Relaxed structures: RhNi4CuAl6

One point defect at a time was put into RhNi4CuAl6: Ni vacancy (site 1 of 4); Cu-on-Ni antisite (site 2 of 4); Ni vacancy (site 4 of 4). The perfect cell has 24 atoms. Its lattice was held, and the atoms relaxed.

RhNi4CuAl6 (Amm2), relaxed in r2SCAN:
{"group": "Amm2", "cell": {"a": 2.879, "b": 5.842, "c": 17.41}, "sites": [["Al", "4e", 0.5, 0.2361, 0.25], ["Al", "4e", 0.5, 0.2436, 0.0811], ["Al", "4e", 0.5, 0.2438, 0.419], ["Cu", "2a", 0, 0, 0.6667], ["Ni", "2a", 0, 0, 0.1644], ["Ni", "2a", 0, 0, 0.3358], ["Ni", "2a", 0, 0, 0.5018], ["Ni", "2a", 0, 0, 0.9985], ["Rh", "2a", 0, 0, 0.8327]]}

RhNi4CuAl6 (Amm2), relaxed in PBEsol:
{"group": "Amm2", "cell": {"a": 2.878, "b": 5.837, "c": 17.388}, "sites": [["Al", "4e", 0.5, 0.2362, 0.25], ["Al", "4e", 0.5, 0.2438, 0.0811], ["Al", "4e", 0.5, 0.2439, 0.4189], ["Cu", "2a", 0, 0, 0.6668], ["Ni", "2a", 0, 0, 0.1644], ["Ni", "2a", 0, 0, 0.3358], ["Ni", "2a", 0, 0, 0.5018], ["Ni", "2a", 0, 0, 0.9985], ["Rh", "2a", 0, 0, 0.8326]]}

A neutral Ni vacancy (site 1 of 4) in RhNi4CuAl6 (Amm2), 24-atom cell, relaxed in r2SCAN:
23
Lattice="5.7574 0 0 0 -5.8415 0 -2.8787 2.9208 -8.7049" pbc="T T T"
Ni 0 -2.921 -8.688
Al -1.46 -1.454 -7.323
Al 1.46 -1.454 -7.323
Al -1.46 1.454 -7.323
Al 1.46 1.454 -7.323
Ni 2.879 0 -5.896
Rh 0 -2.921 -5.809
Rh 2.879 -2.921 -5.762
Ni 0 0 -5.831
Al 1.451 -1.382 -4.353
Al 4.307 -1.382 -4.353
Al 1.451 1.382 -4.353
Al 4.307 1.382 -4.353
Cu 0 -2.921 -2.882
Ni 0 0 -2.919
Cu 2.879 -2.921 -2.848
Ni 2.879 0 -2.827
Al 1.402 -4.45 -1.384
Al 4.355 -4.45 -1.384
Al 1.402 -1.391 -1.384
Al 4.355 -1.391 -1.384
Ni 0 -2.921 -0.035
Ni 2.879 -2.921 -0.042

A neutral Ni vacancy (site 1 of 4) in RhNi4CuAl6 (Amm2), 24-atom cell, relaxed in PBEsol:
23
Lattice="5.755 0 0 0 -5.8372 0 -2.8775 2.9186 -8.6942" pbc="T T T"
Ni 0 -2.919 -8.677
Al -1.461 -1.455 -7.314
Al 1.461 -1.455 -7.314
Al -1.461 1.455 -7.314
Al 1.461 1.455 -7.314
Ni 2.878 0 -5.89
Rh 0 -2.919 -5.801
Rh 2.878 -2.919 -5.751
Ni 0 0 -5.828
Al 1.45 -1.381 -4.349
Al 4.305 -1.381 -4.349
Al 1.45 1.381 -4.349
Al 4.305 1.381 -4.349
Cu 0 -2.919 -2.881
Ni 0 0 -2.916
Cu 2.878 -2.919 -2.844
Ni 2.878 0 -2.82
Al 1.4 -4.447 -1.381
Al 4.355 -4.447 -1.381
Al 1.4 -1.39 -1.381
Al 4.355 -1.39 -1.381
Ni 0 -2.919 -0.035
Ni 2.878 -2.919 -0.043

A neutral Cu-on-Ni antisite (site 2 of 4) in RhNi4CuAl6 (Amm2), 24-atom cell, relaxed in r2SCAN:
24
Lattice="5.7574 0 0 0 -5.8415 0 -2.8787 2.9208 -8.7049" pbc="T T T"
Ni 0 -2.921 -8.68
Ni 2.879 -2.921 -8.673
Al -1.455 -1.44 -7.277
Al 1.455 -1.44 -7.277
Al -1.455 1.44 -7.277
Al 1.455 1.44 -7.277
Rh 0 -2.921 -5.786
Rh 2.879 -2.921 -5.766
Ni 0 0 -5.845
Ni 2.879 0 -5.844
Al -1.439 -1.379 -4.35
Al 1.439 -1.379 -4.35
Al -1.439 1.379 -4.35
Al 1.439 1.379 -4.35
Cu 0 -2.921 -2.9
Cu 2.879 -2.921 -2.903
Ni 0 0 -2.895
Ni 2.879 0 -2.866
Al 1.423 -4.435 -1.431
Al 4.334 -4.435 -1.431
Al 1.423 -1.406 -1.431
Al 4.334 -1.406 -1.431
Ni 0 -2.921 -0.034
Cu 2.879 -2.921 -0.033

A neutral Cu-on-Ni antisite (site 2 of 4) in RhNi4CuAl6 (Amm2), 24-atom cell, relaxed in PBEsol:
24
Lattice="5.755 0 0 0 -5.8372 0 -2.8775 2.9186 -8.6942" pbc="T T T"
Ni 0 -2.919 -8.668
Ni 2.878 -2.919 -8.662
Al -1.454 -1.44 -7.267
Al 1.454 -1.44 -7.267
Al -1.454 1.44 -7.267
Al 1.454 1.44 -7.267
Rh 0 -2.919 -5.777
Rh 2.878 -2.919 -5.756
Ni 0 0 -5.842
Ni 2.878 0 -5.837
Al -1.438 -1.378 -4.346
Al 1.438 -1.378 -4.346
Al -1.438 1.378 -4.346
Al 1.438 1.378 -4.346
Cu 0 -2.919 -2.898
Cu 2.878 -2.919 -2.901
Ni 0 0 -2.891
Ni 2.878 0 -2.861
Al 1.423 -4.431 -1.429
Al 4.332 -4.431 -1.429
Al 1.423 -1.406 -1.429
Al 4.332 -1.406 -1.429
Ni 0 -2.919 -0.035
Cu 2.878 -2.919 -0.032

A neutral Ni vacancy (site 4 of 4) in RhNi4CuAl6 (Amm2), 24-atom cell, relaxed in r2SCAN:
23
Lattice="5.7574 0 0 0 -5.8415 0 -2.8787 2.9208 -8.7049" pbc="T T T"
Ni 0 -2.921 -8.696
Ni 2.879 -2.921 -8.659
Al -1.441 -1.423 -7.296
Al 1.441 -1.423 -7.296
Al -1.441 1.423 -7.296
Al 1.441 1.423 -7.296
Ni 0 0 -5.855
Rh 0 -2.921 -5.775
Rh 2.879 -2.921 -5.788
Ni 2.879 0 -5.817
Al -1.421 -1.362 -4.323
Al 1.421 -1.362 -4.323
Al -1.421 1.362 -4.323
Al 1.421 1.362 -4.323
Cu 0 -2.921 -2.897
Cu 2.879 -2.921 -2.899
Ni 2.879 0 -2.867
Al 1.417 -4.446 -1.441
Al 4.341 -4.446 -1.441
Al 1.417 -1.395 -1.441
Al 4.341 -1.395 -1.441
Ni 0 -2.921 -0.072
Ni 2.879 -2.921 -0.033

A neutral Ni vacancy (site 4 of 4) in RhNi4CuAl6 (Amm2), 24-atom cell, relaxed in PBEsol:
23
Lattice="5.755 0 0 0 -5.8372 0 -2.8775 2.9186 -8.6942" pbc="T T T"
Ni 0 -2.919 -8.684
Ni 2.878 -2.919 -8.644
Al -1.441 -1.422 -7.286
Al 1.441 -1.422 -7.286
Al -1.441 1.422 -7.286
Al 1.441 1.422 -7.286
Rh 0 -2.919 -5.766
Rh 2.878 -2.919 -5.778
Ni 0 0 -5.849
Ni 2.878 0 -5.809
Al -1.418 -1.361 -4.317
Al 1.418 -1.361 -4.317
Al -1.418 1.361 -4.317
Al 1.418 1.361 -4.317
Cu 0 -2.919 -2.895
Cu 2.878 -2.919 -2.897
Ni 2.878 0 -2.863
Al 1.414 -4.444 -1.44
Al 4.341 -4.444 -1.44
Al 1.414 -1.393 -1.44
Al 4.341 -1.393 -1.44
Ni 0 -2.919 -0.074
Ni 2.878 -2.919 -0.038
